Relaxed structures from a DFT study of Al on Ge's site in GeO2 (P3121)

They can include metastable forms and reference structures, such as a clean host or a free molecule. Learned potentials proposed many of the starting structures, and made any amorphous part.

A periodic cell (1 Al, 23 Ge and 48 O atoms, charge +1), relaxed in DD-RSH-CAM:
72
Lattice="-4.9875 -8.6387 0 -9.9751 0 0 0 0 -11.3487" pbc="T T T"
O -9.231 -4.802 -10.816
O -4.216 -4.759 -10.788
O -1.723 -0.462 -10.795
O -6.715 -0.524 -10.729
O -13.678 -7.382 -10.14
O -8.726 -7.391 -10.037
O -6.208 -3.066 -10.022
O -11.184 -3.031 -10.007
Ge -10.196 -4.324 -9.487
Al -7.787 -0.024 -9.476
Ge -2.723 -0.012 -9.47
Ge -5.203 -4.335 -9.441
O -11.223 -5.583 -8.918
O -6.206 -5.618 -8.922
O -3.723 -1.29 -8.917
O -8.686 -1.291 -8.792
O -11.734 -8.12 -8.208
O -6.743 -8.184 -8.129
O -9.22 -3.91 -8.128
O -4.244 -3.863 -8.104
Ge -6.143 -6.682 -7.572
Ge -11.097 -6.605 -7.555
Ge -3.637 -2.351 -7.566
Ge -8.632 -2.441 -7.488
O -9.506 -6.894 -7.028
O -4.526 -6.899 -7.038
O -7.012 -2.629 -6.986
O -2.036 -2.591 -7.007
O -12.027 -6.098 -6.222
O -7.02 -6.061 -6.233
O -9.523 -1.787 -6.187
O -4.533 -1.721 -6.241
Ge -8.622 -6.283 -5.673
Ge -3.674 -6.293 -5.675
Ge -6.123 -1.97 -5.662
Ge -1.172 -1.971 -5.658
O -9.253 -4.776 -5.155
O -6.771 -0.464 -5.155
O -4.253 -4.779 -5.129
O -1.761 -0.453 -5.138
O -13.721 -7.364 -4.339
O -8.727 -7.359 -4.343
O -11.22 -3.037 -4.314
O -6.2 -3.017 -4.308
Ge -12.709 -8.636 -3.796
Ge -7.717 -8.632 -3.795
Ge -10.199 -4.31 -3.794
Ge -5.211 -4.311 -3.779
O -11.201 -5.59 -3.254
O -6.238 -5.572 -3.243
O -8.723 -1.266 -3.229
O -3.719 -1.279 -3.244
O -11.729 -8.172 -2.458
O -6.743 -8.17 -2.459
O -9.209 -3.858 -2.463
O -4.233 -3.862 -2.436
Ge -11.097 -6.67 -1.928
Ge -6.152 -6.66 -1.919
Ge -3.603 -2.355 -1.916
Ge -8.631 -2.348 -1.904
O -9.498 -6.909 -1.366
O -4.525 -6.859 -1.4
O -2.002 -2.578 -1.354
O -7.009 -2.547 -1.36
O -11.983 -6.051 -0.581
O -7.008 -6.067 -0.553
O -4.486 -1.748 -0.558
O -9.483 -1.758 -0.532
Ge -3.632 -6.223 -0.09
Ge -8.618 -6.306 -0.018
Ge -11.105 -1.966 -0.007
Ge -6.076 -2.035 -0.029

A periodic cell (24 Ge and 48 O atoms), relaxed in DD-RSH-CAM:
72
Lattice="-4.9875 -8.6387 0 -9.9751 0 0 0 0 -11.3487" pbc="T T T"
O -9.26 -4.738 -10.832
O -4.279 -4.748 -10.826
O -6.758 -0.412 -10.829
O -1.777 -0.419 -10.825
O -13.705 -7.306 -10.025
O -8.729 -7.312 -10.025
O -11.219 -2.991 -10.027
O -6.222 -2.98 -10.019
Ge -12.707 -8.588 -9.481
Ge -7.723 -8.587 -9.478
Ge -10.219 -4.272 -9.484
Ge -5.228 -4.27 -9.477
O -11.218 -5.554 -8.933
O -6.243 -5.53 -8.916
O -8.713 -1.23 -8.923
O -3.735 -1.22 -8.912
O -6.735 -8.125 -8.151
O -9.238 -3.811 -8.151
O -4.232 -3.814 -8.154
O -11.729 -8.131 -8.141
Ge -11.123 -6.625 -7.593
Ge -6.14 -6.62 -7.59
Ge -8.626 -2.31 -7.59
Ge -3.64 -2.31 -7.587
O -9.513 -6.839 -7.051
O -4.527 -6.838 -7.055
O -7.022 -2.548 -7.039
O -2.032 -2.536 -7.041
O -12.007 -6.026 -6.244
O -7.019 -6.028 -6.237
O -9.513 -1.71 -6.244
O -4.529 -1.722 -6.239
Ge -3.643 -6.251 -5.704
Ge -8.633 -6.245 -5.7
Ge -6.14 -1.939 -5.695
Ge -1.146 -1.93 -5.698
O -1.756 -0.425 -5.151
O -9.23 -4.738 -5.143
O -4.248 -4.749 -5.142
O -6.738 -0.433 -5.139
O -13.718 -7.342 -4.379
O -8.728 -7.33 -4.371
O -11.212 -3.003 -4.358
O -6.233 -3.017 -4.36
Ge -12.715 -8.61 -3.811
Ge -7.723 -8.602 -3.816
Ge -10.212 -4.281 -3.808
Ge -5.226 -4.287 -3.806
O -11.204 -5.574 -3.275
O -6.222 -5.565 -3.251
O -8.725 -1.251 -3.259
O -3.733 -1.244 -3.266
O -11.763 -8.135 -2.461
O -6.76 -8.139 -2.472
O -9.257 -3.82 -2.456
O -4.255 -3.813 -2.473
Ge -11.141 -6.633 -1.923
Ge -6.153 -6.638 -1.911
Ge -8.643 -2.315 -1.91
Ge -3.652 -2.309 -1.92
O -9.543 -6.872 -1.353
O -7.04 -2.547 -1.354
O -2.049 -2.541 -1.359
O -4.553 -6.882 -1.349
O -12.037 -5.988 -0.605
O -7.048 -6.023 -0.58
O -9.532 -1.697 -0.574
O -4.545 -1.693 -0.586
Ge -8.652 -6.247 -0.023
Ge -3.658 -6.247 -0.026
Ge -6.149 -1.922 -0.024
Ge -1.164 -1.922 -0.023

A periodic cell (1 Al, 23 Ge and 48 O atoms, charge +2, atomic moments summing to 0.8 μB), relaxed in r2SCAN:
72
Lattice="-4.9875 -8.6387 0 -9.9751 0 0 0 0 -11.3487" pbc="T T T"
Ge -1.15 -1.968 -11.265
O -4.382 -4.254 -10.974
O -1.794 -0.379 -10.88
O -9.355 -4.644 -10.833
O -6.721 -0.238 -10.813
O -8.833 -7.258 -9.947
O -6.148 -2.513 -9.882
O -11.357 -3 -9.845
Ge -7.719 -8.519 -9.466
Ge -5.256 -4.045 -9.465
Ge -10.364 -4.393 -9.409
Al -6.693 -0.861 -9.191
O -9.45 -0.705 -9.137
O -6.275 -5.401 -9.029
O -11.315 -5.785 -8.945
O -3.788 -1.185 -8.908
O -8.421 -1.444 -8.744
O -6.669 -8.067 -8.133
O -4.178 -3.823 -8.103
O -9.272 -4.087 -8.024
O -11.376 -8.488 -7.88
Ge -10.963 -6.839 -7.556
Ge -6.053 -6.502 -7.637
Ge -3.512 -2.285 -7.556
Ge -8.611 -2.674 -7.283
O -4.363 -6.772 -7.221
O -9.254 -6.859 -7.12
O -1.849 -2.554 -7.075
O -6.866 -2.663 -7.028
O -11.804 -6.152 -6.159
O -6.824 -5.857 -6.178
O -9.384 -1.727 -6.054
O -4.364 -1.661 -6.142
Ge -13.494 -6.315 -5.74
Ge -8.498 -6.172 -5.699
Ge -6.015 -1.92 -5.62
Ge -1.112 -1.923 -5.601
O -9.145 -4.599 -5.201
O -1.681 -0.314 -5.204
O -4.073 -4.734 -5.129
O -6.727 -0.418 -5.087
O -13.84 -7.391 -4.373
O -8.739 -7.239 -4.304
O -11.304 -3.018 -4.241
O -6.139 -2.99 -4.213
Ge -7.752 -8.614 -3.864
Ge -5.235 -4.437 -3.865
Ge -10.234 -4.36 -3.818
Ge -7.831 -0.053 -3.761
O -3.728 -1.414 -3.462
O -11.253 -5.745 -3.448
O -6.373 -5.653 -3.34
O -8.866 -1.386 -3.254
O -6.845 -8.311 -2.369
O -9.284 -4.036 -2.361
O -11.902 -8.251 -2.306
O -4.171 -4.027 -2.322
Ge -3.538 -2.293 -1.967
Ge -11.212 -6.67 -1.938
Ge -6.294 -6.713 -1.908
Ge -8.689 -2.46 -1.861
O -4.593 -6.735 -1.415
O -6.981 -2.68 -1.404
O -9.604 -6.978 -1.335
O -1.969 -2.7 -1.325
Ge -3.799 -5.26 -0.922
O -12.09 -5.664 -0.752
O -4.449 -1.523 -0.694
O -7.096 -5.947 -0.556
O -9.448 -1.794 -0.416
Ge -6.137 -1.663 -0.268
Ge -8.746 -6.208 -0.006
